Relaxed structures: YSc4N5

Biaxial strain was applied to YSc4N5 in the (001) plane. Positive strain is tensile. Indices refer to the conventional cell of the ordered crystal (Immm). On the cubic axes of the simpler crystal in which Sc and Y aren't told apart, (001) is of the type {110}. The atoms and the rest of the lattice relaxed, so that the only stress is the imposed one.

YSc4N5 (Immm), -1.6% biaxial strain in the (001) plane, relaxed in r2SCAN (VASP):
{"group": "Immm", "cell": {"a": 3.189, "b": 4.534, "c": 16.374}, "sites": [["N", "2d", 0, 0.5, 0], ["N", "4j", 0, 0.5, 0.1996], ["N", "4j", 0, 0.5, 0.3931], ["Sc", "4i", 0, 0, 0.2017], ["Sc", "4i", 0, 0, 0.3964], ["Y", "2a", 0, 0, 0]]}

YSc4N5 (Immm), -1.6% biaxial strain in the (001) plane, relaxed in PBEsol (VASP):
{"group": "Immm", "cell": {"a": 3.163, "b": 4.496, "c": 16.244}, "sites": [["N", "2d", 0, 0.5, 0], ["N", "4j", 0, 0.5, 0.1996], ["N", "4j", 0, 0.5, 0.3932], ["Sc", "4i", 0, 0, 0.2018], ["Sc", "4i", 0, 0, 0.3964], ["Y", "2a", 0, 0, 0]]}

YSc4N5 (Immm), -0.8% biaxial strain in the (001) plane, relaxed in r2SCAN (VASP):
{"group": "Immm", "cell": {"a": 3.215, "b": 4.571, "c": 16.308}, "sites": [["N", "2d", 0, 0.5, 0], ["N", "4j", 0, 0.5, 0.1995], ["N", "4j", 0, 0.5, 0.3932], ["Sc", "4i", 0, 0, 0.2017], ["Sc", "4i", 0, 0, 0.3965], ["Y", "2a", 0, 0, 0]]}

YSc4N5 (Immm), -0.8% biaxial strain in the (001) plane, relaxed in PBEsol (VASP):
{"group": "Immm", "cell": {"a": 3.189, "b": 4.532, "c": 16.176}, "sites": [["N", "2d", 0, 0.5, 0], ["N", "4j", 0, 0.5, 0.1996], ["N", "4j", 0, 0.5, 0.3932], ["Sc", "4i", 0, 0, 0.2018], ["Sc", "4i", 0, 0, 0.3966], ["Y", "2a", 0, 0, 0]]}

YSc4N5 (Immm), +0.8% biaxial strain in the (001) plane, relaxed in r2SCAN (VASP):
{"group": "Immm", "cell": {"a": 3.267, "b": 4.644, "c": 16.189}, "sites": [["N", "2d", 0, 0.5, 0], ["N", "4j", 0, 0.5, 0.1994], ["N", "4j", 0, 0.5, 0.3933], ["Sc", "4i", 0, 0, 0.2017], ["Sc", "4i", 0, 0, 0.3968], ["Y", "2a", 0, 0, 0]]}

YSc4N5 (Immm), +0.8% biaxial strain in the (001) plane, relaxed in PBEsol (VASP):
{"group": "Immm", "cell": {"a": 3.24, "b": 4.605, "c": 16.052}, "sites": [["N", "2d", 0, 0.5, 0], ["N", "4j", 0, 0.5, 0.1994], ["N", "4j", 0, 0.5, 0.3933], ["Sc", "4i", 0, 0, 0.2018], ["Sc", "4i", 0, 0, 0.3969], ["Y", "2a", 0, 0, 0]]}

YSc4N5 (Immm), +1.6% biaxial strain in the (001) plane, relaxed in r2SCAN (VASP):
{"group": "Immm", "cell": {"a": 3.293, "b": 4.681, "c": 16.134}, "sites": [["N", "2d", 0, 0.5, 0], ["N", "4j", 0, 0.5, 0.1993], ["N", "4j", 0, 0.5, 0.3934], ["Sc", "4i", 0, 0, 0.2017], ["Sc", "4i", 0, 0, 0.3969], ["Y", "2a", 0, 0, 0]]}

YSc4N5 (Immm), +1.6% biaxial strain in the (001) plane, relaxed in PBEsol (VASP):
{"group": "Immm", "cell": {"a": 3.266, "b": 4.642, "c": 15.995}, "sites": [["N", "2d", 0, 0.5, 0], ["N", "4j", 0, 0.5, 0.1994], ["N", "4j", 0, 0.5, 0.3934], ["Sc", "4i", 0, 0, 0.2019], ["Sc", "4i", 0, 0, 0.397], ["Y", "2a", 0, 0, 0]]}

YSc4N5 (Immm), +1.6% biaxial strain in the (001) plane, other dimensions held, relaxed in r2SCAN (VASP):
{"group": "Immm", "cell": {"a": 3.293, "b": 4.681, "c": 16.247}, "sites": [["N", "2d", 0, 0.5, 0], ["N", "4j", 0, 0.5, 0.1994], ["N", "4j", 0, 0.5, 0.3934], ["Sc", "4i", 0, 0, 0.2016], ["Sc", "4i", 0, 0, 0.3968], ["Y", "2a", 0, 0, 0]]}

YSc4N5 (Immm), +1.6% biaxial strain in the (001) plane, other dimensions held, relaxed in PBEsol (VASP):
{"group": "Immm", "cell": {"a": 3.266, "b": 4.642, "c": 16.112}, "sites": [["N", "2d", 0, 0.5, 0], ["N", "4j", 0, 0.5, 0.1994], ["N", "4j", 0, 0.5, 0.3934], ["Sc", "4i", 0, 0, 0.2018], ["Sc", "4i", 0, 0, 0.3969], ["Y", "2a", 0, 0, 0]]}
